Relaxed structures: Ti3NiO6

In Ti3NiO6, one Ti atom in 12 (site 3 of 3) was replaced by Mg or Co. All runs used one cell of 40 atoms, in which the atoms and the lattice relaxed.

Mg substituting for Ti (site 3 of 3) in Ti3NiO6 (R3), 1 in 12, spin-polarized, relaxed in PBE (Quantum ESPRESSO):
{"group": "R3", "cell": {"a": 10.141, "c": 14.059}, "sites": [["Mg", "3a", 0, 0, 0.6468], ["Ni", "3a", 0, 0, 0.3519], ["Ni", "9b", 0.1662, 0.8316, 0.6864], ["O", "9b", 0.0055, 0.3341, 0.5818], ["O", "9b", 0.0106, 0.8279, 0.5785], ["O", "9b", 0.0222, 0.6761, 0.084], ["O", "9b", 0.0226, 0.176, 0.0845], ["O", "9b", 0.1547, 0.4782, 0.0847], ["O", "9b", 0.158, 0.0085, 0.7551], ["O", "9b", 0.1621, 0.1586, 0.2466], ["O", "9b", 0.1646, 0.67, 0.5805], ["Ti", "3a", 0, 0, 0.1493], ["Ti", "3a", 0, 0, 0.8473], ["Ti", "9b", 0.0018, 0.5015, 0.6505], ["Ti", "9b", 0.1647, 0.3339, 0.4824], ["Ti", "9b", 0.1655, 0.8285, 0.1865]]}

Co substituting for Ti (site 3 of 3) in Ti3NiO6 (R3), 1 in 12, spin-polarized, relaxed in PBE (Quantum ESPRESSO):
{"group": "R3", "cell": {"a": 10.156, "c": 13.975}, "sites": [["Co", "3a", 0, 0, 0.651], ["Ni", "3a", 0, 0, 0.353], ["Ni", "9b", 0.1689, 0.8302, 0.6851], ["O", "9b", 0.0041, 0.3352, 0.582], ["O", "9b", 0.0128, 0.8284, 0.5808], ["O", "9b", 0.0227, 0.6766, 0.0844], ["O", "9b", 0.0236, 0.1757, 0.0845], ["O", "9b", 0.1569, 0.4783, 0.0864], ["O", "9b", 0.163, 0.1588, 0.2477], ["O", "9b", 0.1635, 0.0081, 0.7541], ["O", "9b", 0.165, 0.6697, 0.5789], ["Ti", "3a", 0, 0, 0.1506], ["Ti", "3a", 0, 0, 0.8349], ["Ti", "9b", 0.0029, 0.5007, 0.1492], ["Ti", "9b", 0.0072, 0.5053, 0.649], ["Ti", "9b", 0.1661, 0.8271, 0.1883]]}
